Relaxed structures: BeZn3Te4

Biaxial strain was applied to BeZn3Te4 in the (111) plane. Positive strain is tensile. The atoms and the rest of the lattice relaxed, so that the only stress is the imposed one.

BeZn3Te4 (P-43m), relaxed in PBEsol+D3(BJ) (our DFT code):
{"group": "P-43m", "cell": {"a": 5.879}, "sites": [["Be", "1a", 0, 0, 0], ["Te", "4e", 0.2385, 0.2385, 0.7615], ["Zn", "3c", 0, 0.5, 0.5]]}

BeZn3Te4 (P-43m), -0.75% biaxial strain in the (111) plane, relaxed in r2SCAN (our DFT code):
{"group": "R3m", "cell": {"a": 8.423, "c": 10.436}, "sites": [["Be", "3a", 0, 0, 0.0001], ["Te", "3a", 0, 0, 0.7617], ["Te", "9b", 0.0142, 0.5071, 0.7469], ["Zn", "9b", 0.1668, 0.3337, 0.3325]]}

BeZn3Te4 (P-43m), -0.75% biaxial strain in the (111) plane, relaxed in PBEsol (VASP):
{"group": "R3m", "cell": {"a": 8.359, "c": 10.361}, "sites": [["Be", "3a", 0, 0, 0.9998], ["Te", "3a", 0, 0, 0.7621], ["Te", "9b", 0.0148, 0.5074, 0.7468], ["Zn", "9b", 0.1668, 0.3336, 0.3325]]}

BeZn3Te4 (P-43m), -0.75% biaxial strain in the (111) plane, relaxed in PBEsol+D3(BJ) (our DFT code):
{"group": "R3m", "cell": {"a": 8.252, "c": 10.229}, "sites": [["Be", "3a", 0, 0, 0], ["Te", "3a", 0, 0, 0.7627], ["Te", "9b", 0.0151, 0.5075, 0.7467], ["Zn", "9b", 0.1669, 0.3338, 0.3324]]}

BeZn3Te4 (P-43m), +0.75% biaxial strain in the (111) plane, relaxed in r2SCAN (our DFT code):
{"group": "R3m", "cell": {"a": 8.55, "c": 10.352}, "sites": [["Be", "3a", 0, 0, 0], ["Te", "3a", 0, 0, 0.7599], ["Te", "9b", 0.0144, 0.5072, 0.746], ["Zn", "9b", 0.0003, 0.5001, 0.0008]]}

BeZn3Te4 (P-43m), +0.75% biaxial strain in the (111) plane, relaxed in PBEsol (VASP):
{"group": "R3m", "cell": {"a": 8.485, "c": 10.271}, "sites": [["Be", "3a", 0, 0, 0.0002], ["Te", "3a", 0, 0, 0.7603], ["Te", "9b", 0.0149, 0.5075, 0.7457], ["Zn", "9b", 0.0002, 0.5001, 0.0008]]}

BeZn3Te4 (P-43m), +0.75% biaxial strain in the (111) plane, relaxed in PBEsol+D3(BJ) (our DFT code):
{"group": "R3m", "cell": {"a": 8.377, "c": 10.134}, "sites": [["Be", "3a", 0, 0, 0.0001], ["Te", "3a", 0, 0, 0.7603], ["Te", "9b", 0.0154, 0.5077, 0.7456], ["Zn", "9b", 0.0003, 0.5002, 0.0009]]}

BeZn3Te4 (P-43m), +1.5% biaxial strain in the (111) plane, relaxed in r2SCAN (our DFT code):
{"group": "R3m", "cell": {"a": 8.614, "c": 10.311}, "sites": [["Be", "3a", 0, 0, 0], ["Te", "3a", 0, 0, 0.7591], ["Te", "9b", 0.0144, 0.5072, 0.7455], ["Zn", "9b", 0.0004, 0.5002, 0.0015]]}

BeZn3Te4 (P-43m), +1.5% biaxial strain in the (111) plane, relaxed in PBEsol (VASP):
{"group": "R3m", "cell": {"a": 8.548, "c": 10.227}, "sites": [["Be", "3a", 0, 0, 0.0004], ["Te", "3a", 0, 0, 0.7595], ["Te", "9b", 0.0149, 0.5075, 0.7452], ["Zn", "9b", 0.0003, 0.5001, 0.0015]]}

BeZn3Te4 (P-43m), +1.5% biaxial strain in the (111) plane, relaxed in PBEsol+D3(BJ) (our DFT code):
{"group": "R3m", "cell": {"a": 8.439, "c": 10.089}, "sites": [["Be", "3a", 0, 0, 0.0002], ["Te", "3a", 0, 0, 0.7593], ["Te", "9b", 0.0154, 0.5077, 0.745], ["Zn", "9b", 0.0006, 0.5003, 0.0018]]}

BeZn3Te4 (P-43m), +1.5% biaxial strain in the (111) plane, other dimensions held, relaxed in r2SCAN (our DFT code):
{"group": "R3m", "cell": {"a": 8.614, "c": 10.394}, "sites": [["Be", "3a", 0, 0, 0], ["Te", "3a", 0, 0, 0.7596], ["Te", "9b", 0.0142, 0.5071, 0.7459], ["Zn", "9b", 0.0003, 0.5001, 0.0009]]}

BeZn3Te4 (P-43m), +1.5% biaxial strain in the (111) plane, other dimensions held, relaxed in PBEsol (VASP):
{"group": "R3m", "cell": {"a": 8.548, "c": 10.315}, "sites": [["Be", "3a", 0, 0, 0.0002], ["Te", "3a", 0, 0, 0.7601], ["Te", "9b", 0.0148, 0.5074, 0.7457], ["Zn", "9b", 0.0002, 0.5001, 0.0009]]}

BeZn3Te4 (P-43m), +1.5% biaxial strain in the (111) plane, other dimensions held, relaxed in PBEsol+D3(BJ) (our DFT code):
{"group": "R3m", "cell": {"a": 8.439, "c": 10.183}, "sites": [["Be", "3a", 0, 0, 0.0001], ["Te", "3a", 0, 0, 0.7601], ["Te", "9b", 0.0152, 0.5076, 0.7455], ["Zn", "9b", 0.0003, 0.5002, 0.0011]]}
